Relaxed structures: SnGe3

Biaxial strain was applied to SnGe3 in the (0001) plane. Positive strain is tensile. The atoms and the rest of the lattice relaxed, so that the only stress is the imposed one.

SnGe3 (P63mc), relaxed in PBE (VASP):
{"group": "P6_3mc", "cell": {"a": 4.243, "c": 13.927}, "sites": [["Ge", "2a", 0, 0, 0.1001], ["Ge", "2b", "1/3", "2/3", 0.6558], ["Ge", "2b", "1/3", "2/3", 0.8368], ["Sn", "2a", 0, 0, 0.4072]]}

SnGe3 (P63mc), -1% biaxial strain in the (0001) plane, relaxed in PBEsol (our DFT code):
{"group": "P6_3mc", "cell": {"a": 4.125, "c": 13.735}, "sites": [["Ge", "2a", 0, 0, 0.1001], ["Ge", "2b", "1/3", "2/3", 0.656], ["Ge", "2b", "1/3", "2/3", 0.8357], ["Sn", "2a", 0, 0, 0.4082]]}

SnGe3 (P63mc), -1% biaxial strain in the (0001) plane, relaxed in r2SCAN (our DFT code):
{"group": "P6_3mc", "cell": {"a": 4.129, "c": 13.768}, "sites": [["Ge", "2a", 0, 0, 0.0996], ["Ge", "2b", "1/3", "2/3", 0.6566], ["Ge", "2b", "1/3", "2/3", 0.836], ["Sn", "2a", 0, 0, 0.4077]]}

SnGe3 (P63mc), -0.5% biaxial strain in the (0001) plane, relaxed in PBEsol (our DFT code):
{"group": "P6_3mc", "cell": {"a": 4.146, "c": 13.711}, "sites": [["Ge", "2a", 0, 0, 0.1003], ["Ge", "2b", "1/3", "2/3", 0.6558], ["Ge", "2b", "1/3", "2/3", 0.8361], ["Sn", "2a", 0, 0, 0.4079]]}

SnGe3 (P63mc), -0.5% biaxial strain in the (0001) plane, relaxed in r2SCAN (our DFT code):
{"group": "P6_3mc", "cell": {"a": 4.15, "c": 13.745}, "sites": [["Ge", "2a", 0, 0, 0.0997], ["Ge", "2b", "1/3", "2/3", 0.6565], ["Ge", "2b", "1/3", "2/3", 0.8364], ["Sn", "2a", 0, 0, 0.4073]]}

SnGe3 (P63mc), +0.5% biaxial strain in the (0001) plane, relaxed in PBEsol (our DFT code):
{"group": "P6_3mc", "cell": {"a": 4.187, "c": 13.644}, "sites": [["Ge", "2a", 0, 0, 0.1006], ["Ge", "2b", "1/3", "2/3", 0.6554], ["Ge", "2b", "1/3", "2/3", 0.837], ["Sn", "2a", 0, 0, 0.407]]}

SnGe3 (P63mc), +0.5% biaxial strain in the (0001) plane, relaxed in r2SCAN (our DFT code):
{"group": "P6_3mc", "cell": {"a": 4.192, "c": 13.683}, "sites": [["Ge", "2a", 0, 0, 0.1004], ["Ge", "2b", "1/3", "2/3", 0.6558], ["Ge", "2b", "1/3", "2/3", 0.837], ["Sn", "2a", 0, 0, 0.4068]]}

SnGe3 (P63mc), +1% biaxial strain in the (0001) plane, relaxed in PBEsol (our DFT code):
{"group": "P6_3mc", "cell": {"a": 4.208, "c": 13.621}, "sites": [["Ge", "2a", 0, 0, 0.1007], ["Ge", "2b", "1/3", "2/3", 0.6552], ["Ge", "2b", "1/3", "2/3", 0.8374], ["Sn", "2a", 0, 0, 0.4067]]}

SnGe3 (P63mc), +1% biaxial strain in the (0001) plane, relaxed in PBE (VASP):
{"group": "P6_3mc", "cell": {"a": 4.285, "c": 13.872}, "sites": [["Ge", "2a", 0, 0, 0.1004], ["Ge", "2b", "1/3", "2/3", 0.6554], ["Ge", "2b", "1/3", "2/3", 0.8377], ["Sn", "2a", 0, 0, 0.4065]]}

SnGe3 (P63mc), +1% biaxial strain in the (0001) plane, relaxed in r2SCAN (our DFT code):
{"group": "P6_3mc", "cell": {"a": 4.212, "c": 13.661}, "sites": [["Ge", "2a", 0, 0, 0.1006], ["Ge", "2b", "1/3", "2/3", 0.6556], ["Ge", "2b", "1/3", "2/3", 0.8373], ["Sn", "2a", 0, 0, 0.4066]]}

SnGe3 (P63mc), +1% biaxial strain in the (0001) plane, other dimensions held, relaxed in PBEsol (our DFT code):
{"group": "P6_3mc", "cell": {"a": 4.208, "c": 13.68}, "sites": [["Ge", "2a", 0, 0, 0.1006], ["Ge", "2b", "1/3", "2/3", 0.6554], ["Ge", "2b", "1/3", "2/3", 0.8372], ["Sn", "2a", 0, 0, 0.4068]]}

SnGe3 (P63mc), +1% biaxial strain in the (0001) plane, other dimensions held, relaxed in r2SCAN (our DFT code):
{"group": "P6_3mc", "cell": {"a": 4.212, "c": 13.723}, "sites": [["Ge", "2a", 0, 0, 0.1004], ["Ge", "2b", "1/3", "2/3", 0.6558], ["Ge", "2b", "1/3", "2/3", 0.8371], ["Sn", "2a", 0, 0, 0.4067]]}
